Relaxed structures: Ti4Ru2NiAl9

In Ti4Ru2NiAl9, every Ti atom was replaced by Cu, Nb, Mo or Ta. Each began in the structure of Ti4Ru2NiAl9, and the atoms and the lattice relaxed within its symmetry.

Ti4Ru2NiAl9 (P4mm), relaxed in BEEF-vdW (VASP):
{"group": "P4mm", "cell": {"a": 3.926, "c": 15.592}, "sites": [["Al", "1b", 0.5, 0.5, 0.8752], ["Al", "2c", 0, 0.5, 0.0125], ["Al", "2c", 0, 0.5, 0.2448], ["Al", "2c", 0, 0.5, 0.4958], ["Al", "2c", 0, 0.5, 0.7469], ["Ni", "1b", 0.5, 0.5, 0.1318], ["Ru", "1a", 0, 0, 0.3594], ["Ru", "1a", 0, 0, 0.6271], ["Ti", "1a", 0, 0, 0.1271], ["Ti", "1a", 0, 0, 0.8867], ["Ti", "1b", 0.5, 0.5, 0.3748], ["Ti", "1b", 0.5, 0.5, 0.6179]]}

Ti4Ru2NiAl9 (P4mm), relaxed in HSE12s (our DFT code):
{"group": "P4mm", "cell": {"a": 3.892, "c": 15.46}, "sites": [["Al", "1b", 0.5, 0.5, 0.8758], ["Al", "2c", 0, 0.5, 0.0143], ["Al", "2c", 0, 0.5, 0.2445], ["Al", "2c", 0, 0.5, 0.4955], ["Al", "2c", 0, 0.5, 0.7455], ["Ni", "1b", 0.5, 0.5, 0.1332], ["Ru", "1a", 0, 0, 0.3582], ["Ru", "1a", 0, 0, 0.6272], ["Ti", "1a", 0, 0, 0.1279], ["Ti", "1a", 0, 0, 0.8869], ["Ti", "1b", 0.5, 0.5, 0.3742], ["Ti", "1b", 0.5, 0.5, 0.6168]]}

Cu4Ru2NiAl9 (P4mm), relaxed in PBEsol (our DFT code):
{"group": "P4mm", "cell": {"a": 4.201, "c": 11.965}, "sites": [["Al", "1b", 0.5, 0.5, 0.8835], ["Al", "2c", 0, 0.5, 0.0138], ["Al", "2c", 0, 0.5, 0.2496], ["Al", "2c", 0, 0.5, 0.4966], ["Al", "2c", 0, 0.5, 0.7421], ["Cu", "1a", 0, 0, 0.136], ["Cu", "1a", 0, 0, 0.8704], ["Cu", "1b", 0.5, 0.5, 0.3686], ["Cu", "1b", 0.5, 0.5, 0.6229], ["Ni", "1b", 0.5, 0.5, 0.1153], ["Ru", "1a", 0, 0, 0.3733], ["Ru", "1a", 0, 0, 0.6257]]}

Cu4Ru2NiAl9 (P4mm), relaxed in BEEF-vdW (VASP):
{"group": "P4mm", "cell": {"a": 4.258, "c": 12.08}, "sites": [["Al", "1b", 0.5, 0.5, 0.8835], ["Al", "2c", 0, 0.5, 0.0129], ["Al", "2c", 0, 0.5, 0.2495], ["Al", "2c", 0, 0.5, 0.4968], ["Al", "2c", 0, 0.5, 0.7428], ["Cu", "1a", 0, 0, 0.1349], ["Cu", "1a", 0, 0, 0.8713], ["Cu", "1b", 0.5, 0.5, 0.3687], ["Cu", "1b", 0.5, 0.5, 0.6225], ["Ni", "1b", 0.5, 0.5, 0.1156], ["Ru", "1a", 0, 0, 0.3733], ["Ru", "1a", 0, 0, 0.6264]]}

Cu4Ru2NiAl9 (P4mm), relaxed in HSE12s (our DFT code):
{"group": "P4mm", "cell": {"a": 4.221, "c": 11.965}, "sites": [["Al", "1b", 0.5, 0.5, 0.8843], ["Al", "2c", 0, 0.5, 0.0147], ["Al", "2c", 0, 0.5, 0.251], ["Al", "2c", 0, 0.5, 0.4966], ["Al", "2c", 0, 0.5, 0.7404], ["Cu", "1a", 0, 0, 0.1372], ["Cu", "1a", 0, 0, 0.8689], ["Cu", "1b", 0.5, 0.5, 0.3683], ["Cu", "1b", 0.5, 0.5, 0.6231], ["Ni", "1b", 0.5, 0.5, 0.113], ["Ru", "1a", 0, 0, 0.3742], ["Ru", "1a", 0, 0, 0.6256]]}

Nb4Ru2NiAl9 (P4mm), relaxed in PBEsol (our DFT code):
{"group": "P4mm", "cell": {"a": 3.931, "c": 15.566}, "sites": [["Al", "1b", 0.5, 0.5, 0.8737], ["Al", "2c", 0, 0.5, 0.0146], ["Al", "2c", 0, 0.5, 0.2454], ["Al", "2c", 0, 0.5, 0.495], ["Al", "2c", 0, 0.5, 0.7461], ["Nb", "1a", 0, 0, 0.1272], ["Nb", "1a", 0, 0, 0.8886], ["Nb", "1b", 0.5, 0.5, 0.3741], ["Nb", "1b", 0.5, 0.5, 0.6178], ["Ni", "1b", 0.5, 0.5, 0.1347], ["Ru", "1a", 0, 0, 0.3579], ["Ru", "1a", 0, 0, 0.6236]]}

Nb4Ru2NiAl9 (P4mm), relaxed in BEEF-vdW (VASP):
{"group": "P4mm", "cell": {"a": 3.969, "c": 15.713}, "sites": [["Al", "1b", 0.5, 0.5, 0.8734], ["Al", "2c", 0, 0.5, 0.0136], ["Al", "2c", 0, 0.5, 0.2454], ["Al", "2c", 0, 0.5, 0.4954], ["Al", "2c", 0, 0.5, 0.7468], ["Nb", "1a", 0, 0, 0.1265], ["Nb", "1a", 0, 0, 0.8879], ["Nb", "1b", 0.5, 0.5, 0.3747], ["Nb", "1b", 0.5, 0.5, 0.6182], ["Ni", "1b", 0.5, 0.5, 0.134], ["Ru", "1a", 0, 0, 0.3585], ["Ru", "1a", 0, 0, 0.6243]]}

Nb4Ru2NiAl9 (P4mm), relaxed in HSE12s (our DFT code):
{"group": "P4mm", "cell": {"a": 3.933, "c": 15.557}, "sites": [["Al", "1b", 0.5, 0.5, 0.8744], ["Al", "2c", 0, 0.5, 0.0161], ["Al", "2c", 0, 0.5, 0.2445], ["Al", "2c", 0, 0.5, 0.4939], ["Al", "2c", 0, 0.5, 0.7458], ["Nb", "1a", 0, 0, 0.1273], ["Nb", "1a", 0, 0, 0.8891], ["Nb", "1b", 0.5, 0.5, 0.3726], ["Nb", "1b", 0.5, 0.5, 0.6172], ["Ni", "1b", 0.5, 0.5, 0.1384], ["Ru", "1a", 0, 0, 0.3574], ["Ru", "1a", 0, 0, 0.623]]}

Mo4Ru2NiAl9 (P4mm), unstable to distortion according to a learned potential, relaxed in PBEsol (our DFT code):
{"group": "P4mm", "cell": {"a": 4.503, "c": 11.334}, "sites": [["Al", "1b", 0.5, 0.5, 0.8744], ["Al", "2c", 0, 0.5, 0.0094], ["Al", "2c", 0, 0.5, 0.253], ["Al", "2c", 0, 0.5, 0.4962], ["Al", "2c", 0, 0.5, 0.7404], ["Mo", "1a", 0, 0, 0.1166], ["Mo", "1a", 0, 0, 0.8849], ["Mo", "1b", 0.5, 0.5, 0.3876], ["Mo", "1b", 0.5, 0.5, 0.6095], ["Ni", "1b", 0.5, 0.5, 0.1272], ["Ru", "1a", 0, 0, 0.3611], ["Ru", "1a", 0, 0, 0.6408]]}

Mo4Ru2NiAl9 (P4mm), unstable to distortion according to a learned potential, relaxed in BEEF-vdW (VASP):
{"group": "P4mm", "cell": {"a": 4.552, "c": 11.437}, "sites": [["Al", "1b", 0.5, 0.5, 0.8738], ["Al", "2c", 0, 0.5, 0.0086], ["Al", "2c", 0, 0.5, 0.2531], ["Al", "2c", 0, 0.5, 0.4965], ["Al", "2c", 0, 0.5, 0.7409], ["Mo", "1a", 0, 0, 0.1164], ["Mo", "1a", 0, 0, 0.8851], ["Mo", "1b", 0.5, 0.5, 0.3879], ["Mo", "1b", 0.5, 0.5, 0.6102], ["Ni", "1b", 0.5, 0.5, 0.1263], ["Ru", "1a", 0, 0, 0.3611], ["Ru", "1a", 0, 0, 0.6408]]}

Mo4Ru2NiAl9 (P4mm), unstable to distortion according to a learned potential, relaxed in HSE12s (our DFT code):
{"group": "P4mm", "cell": {"a": 4.488, "c": 11.386}, "sites": [["Al", "1b", 0.5, 0.5, 0.8725], ["Al", "2c", 0, 0.5, 0.0102], ["Al", "2c", 0, 0.5, 0.2556], ["Al", "2c", 0, 0.5, 0.4957], ["Al", "2c", 0, 0.5, 0.737], ["Mo", "1a", 0, 0, 0.1151], ["Mo", "1a", 0, 0, 0.8879], ["Mo", "1b", 0.5, 0.5, 0.3902], ["Mo", "1b", 0.5, 0.5, 0.6076], ["Ni", "1b", 0.5, 0.5, 0.1272], ["Ru", "1a", 0, 0, 0.3604], ["Ru", "1a", 0, 0, 0.6418]]}

Ta4Ru2NiAl9 (P4mm), relaxed in PBEsol (our DFT code):
{"group": "P4mm", "cell": {"a": 3.885, "c": 15.904}, "sites": [["Al", "1b", 0.5, 0.5, 0.8735], ["Al", "2c", 0, 0.5, 0.0114], ["Al", "2c", 0, 0.5, 0.2452], ["Al", "2c", 0, 0.5, 0.4969], ["Al", "2c", 0, 0.5, 0.7479], ["Ni", "1b", 0.5, 0.5, 0.128], ["Ru", "1a", 0, 0, 0.3657], ["Ru", "1a", 0, 0, 0.6226], ["Ta", "1a", 0, 0, 0.1244], ["Ta", "1a", 0, 0, 0.8872], ["Ta", "1b", 0.5, 0.5, 0.375], ["Ta", "1b", 0.5, 0.5, 0.6206]]}

Ta4Ru2NiAl9 (P4mm), relaxed in BEEF-vdW (VASP):
{"group": "P4mm", "cell": {"a": 3.928, "c": 16.015}, "sites": [["Al", "1b", 0.5, 0.5, 0.8732], ["Al", "2c", 0, 0.5, 0.0107], ["Al", "2c", 0, 0.5, 0.2454], ["Al", "2c", 0, 0.5, 0.4971], ["Al", "2c", 0, 0.5, 0.7483], ["Ni", "1b", 0.5, 0.5, 0.1282], ["Ru", "1a", 0, 0, 0.3657], ["Ru", "1a", 0, 0, 0.6231], ["Ta", "1a", 0, 0, 0.124], ["Ta", "1a", 0, 0, 0.8868], ["Ta", "1b", 0.5, 0.5, 0.3755], ["Ta", "1b", 0.5, 0.5, 0.6206]]}

Ta4Ru2NiAl9 (P4mm), relaxed in HSE12s (our DFT code):
{"group": "P4mm", "cell": {"a": 3.905, "c": 15.795}, "sites": [["Al", "1b", 0.5, 0.5, 0.8732], ["Al", "2c", 0, 0.5, 0.013], ["Al", "2c", 0, 0.5, 0.2447], ["Al", "2c", 0, 0.5, 0.4955], ["Al", "2c", 0, 0.5, 0.7469], ["Ni", "1b", 0.5, 0.5, 0.1354], ["Ru", "1a", 0, 0, 0.363], ["Ru", "1a", 0, 0, 0.6222], ["Ta", "1a", 0, 0, 0.1242], ["Ta", "1a", 0, 0, 0.8884], ["Ta", "1b", 0.5, 0.5, 0.3742], ["Ta", "1b", 0.5, 0.5, 0.619]]}

Ta4Ru2NiAl9 (P4mm), relaxed in HSE06 (our DFT code):
{"group": "P4mm", "cell": {"a": 3.912, "c": 15.796}, "sites": [["Al", "1b", 0.5, 0.5, 0.8732], ["Al", "2c", 0, 0.5, 0.0134], ["Al", "2c", 0, 0.5, 0.2449], ["Al", "2c", 0, 0.5, 0.4955], ["Al", "2c", 0, 0.5, 0.747], ["Ni", "1b", 0.5, 0.5, 0.1338], ["Ru", "1a", 0, 0, 0.3623], ["Ru", "1a", 0, 0, 0.6222], ["Ta", "1a", 0, 0, 0.1248], ["Ta", "1a", 0, 0, 0.8886], ["Ta", "1b", 0.5, 0.5, 0.3743], ["Ta", "1b", 0.5, 0.5, 0.619]]}

Mo4Ru2NiAl9 (P4mm), held on the lattice of Ti4Ru2NiAl9, relaxed in r2SCAN (our DFT code):
{"group": "P4mm", "cell": {"a": 3.902, "c": 15.5}, "sites": [["Al", "1b", 0.5, 0.5, 0.876], ["Al", "2c", 0, 0.5, 0.014], ["Al", "2c", 0, 0.5, 0.2452], ["Al", "2c", 0, 0.5, 0.4957], ["Al", "2c", 0, 0.5, 0.7453], ["Mo", "1a", 0, 0, 0.1252], ["Mo", "1a", 0, 0, 0.888], ["Mo", "1b", 0.5, 0.5, 0.3729], ["Mo", "1b", 0.5, 0.5, 0.6207], ["Ni", "1b", 0.5, 0.5, 0.1296], ["Ru", "1a", 0, 0, 0.3659], ["Ru", "1a", 0, 0, 0.6213]]}

Mo4Ru2NiAl9 (P4mm), held on the lattice of Ti4Ru2NiAl9, relaxed in PBEsol (our DFT code):
{"group": "P4mm", "cell": {"a": 3.893, "c": 15.41}, "sites": [["Al", "1b", 0.5, 0.5, 0.8761], ["Al", "2c", 0, 0.5, 0.0142], ["Al", "2c", 0, 0.5, 0.2457], ["Al", "2c", 0, 0.5, 0.4955], ["Al", "2c", 0, 0.5, 0.7446], ["Mo", "1a", 0, 0, 0.1257], ["Mo", "1a", 0, 0, 0.8876], ["Mo", "1b", 0.5, 0.5, 0.3733], ["Mo", "1b", 0.5, 0.5, 0.6201], ["Ni", "1b", 0.5, 0.5, 0.1304], ["Ru", "1a", 0, 0, 0.3658], ["Ru", "1a", 0, 0, 0.6211]]}

Mo4Ru2NiAl9 (P4mm), held on the lattice of Ti4Ru2NiAl9, relaxed in BEEF-vdW (VASP):
{"group": "P4mm", "cell": {"a": 3.925, "c": 15.594}, "sites": [["Al", "1b", 0.5, 0.5, 0.8759], ["Al", "2c", 0, 0.5, 0.013], ["Al", "2c", 0, 0.5, 0.2455], ["Al", "2c", 0, 0.5, 0.496], ["Al", "2c", 0, 0.5, 0.7455], ["Mo", "1a", 0, 0, 0.1249], ["Mo", "1a", 0, 0, 0.8872], ["Mo", "1b", 0.5, 0.5, 0.3734], ["Mo", "1b", 0.5, 0.5, 0.6208], ["Ni", "1b", 0.5, 0.5, 0.1296], ["Ru", "1a", 0, 0, 0.3666], ["Ru", "1a", 0, 0, 0.6216]]}

Mo4Ru2NiAl9 (P4mm), held on the lattice of Ti4Ru2NiAl9, relaxed in HSE12s (our DFT code):
{"group": "P4mm", "cell": {"a": 3.893, "c": 15.451}, "sites": [["Al", "1b", 0.5, 0.5, 0.8753], ["Al", "2c", 0, 0.5, 0.0161], ["Al", "2c", 0, 0.5, 0.2454], ["Al", "2c", 0, 0.5, 0.4953], ["Al", "2c", 0, 0.5, 0.7434], ["Mo", "1a", 0, 0, 0.1251], ["Mo", "1a", 0, 0, 0.8906], ["Mo", "1b", 0.5, 0.5, 0.3723], ["Mo", "1b", 0.5, 0.5, 0.6206], ["Ni", "1b", 0.5, 0.5, 0.1296], ["Ru", "1a", 0, 0, 0.3658], ["Ru", "1a", 0, 0, 0.6205]]}
